Relaxed structures: ScInN2

In ScInN2, one N atom in 16 (next to 2 In and 4 Sc) was replaced by C, O or Ge. All runs used one cell of 32 atoms, in which the atoms and the lattice relaxed.

C substituting for N (next to 2 In and 4 Sc) in ScInN2 (P4/mmm), 1 in 16, spin-polarized, relaxed in PBEsol (GPAW):
{"group": "I4/mmm", "cell": {"a": 9.131, "c": 9.157}, "sites": [["C", "2a", 0, 0, 0], ["In", "4d", 0, 0.5, 0.25], ["In", "4e", 0, 0, 0.2464], ["In", "8f", 0.25, 0.25, 0.25], ["N", "2b", 0, 0, 0.5], ["N", "4c", 0, 0.5, 0], ["N", "8h", 0.2489, 0.2489, 0.5], ["N", "16n", 0, 0.2516, 0.2515], ["Sc", "8i", 0, 0.2515, 0], ["Sc", "8j", 0, 0.2494, 0.5]]}

O substituting for N (next to 2 In and 4 Sc) in ScInN2 (P4/mmm), 1 in 16, spin-polarized, relaxed in PBEsol (GPAW):
{"group": "I4/mmm", "cell": {"a": 9.089, "c": 9.205}, "sites": [["In", "4d", 0, 0.5, 0.25], ["In", "4e", 0, 0, 0.2562], ["In", "8f", 0.25, 0.25, 0.25], ["N", "2b", 0, 0, 0.5], ["N", "4c", 0, 0.5, 0], ["N", "8h", 0.2496, 0.2496, 0], ["N", "16n", 0, 0.2482, 0.2478], ["O", "2a", 0, 0, 0], ["Sc", "8i", 0, 0.2553, 0], ["Sc", "8j", 0, 0.249, 0.5]]}

Ge substituting for N (next to 2 In and 4 Sc) in ScInN2 (P4/mmm), 1 in 16, spin-polarized, relaxed in PBEsol (GPAW):
{"group": "I4/mmm", "cell": {"a": 9.269, "c": 9.275}, "sites": [["Ge", "2a", 0, 0, 0], ["In", "4d", 0, 0.5, 0.25], ["In", "4e", 0, 0, 0.2664], ["In", "8f", 0.25, 0.25, 0.25], ["N", "2b", 0, 0, 0.5], ["N", "4c", 0, 0.5, 0], ["N", "8h", 0.2447, 0.2447, 0.5], ["N", "16n", 0, 0.2545, 0.2526], ["Sc", "8i", 0, 0.2715, 0], ["Sc", "8j", 0, 0.2477, 0.5]]}
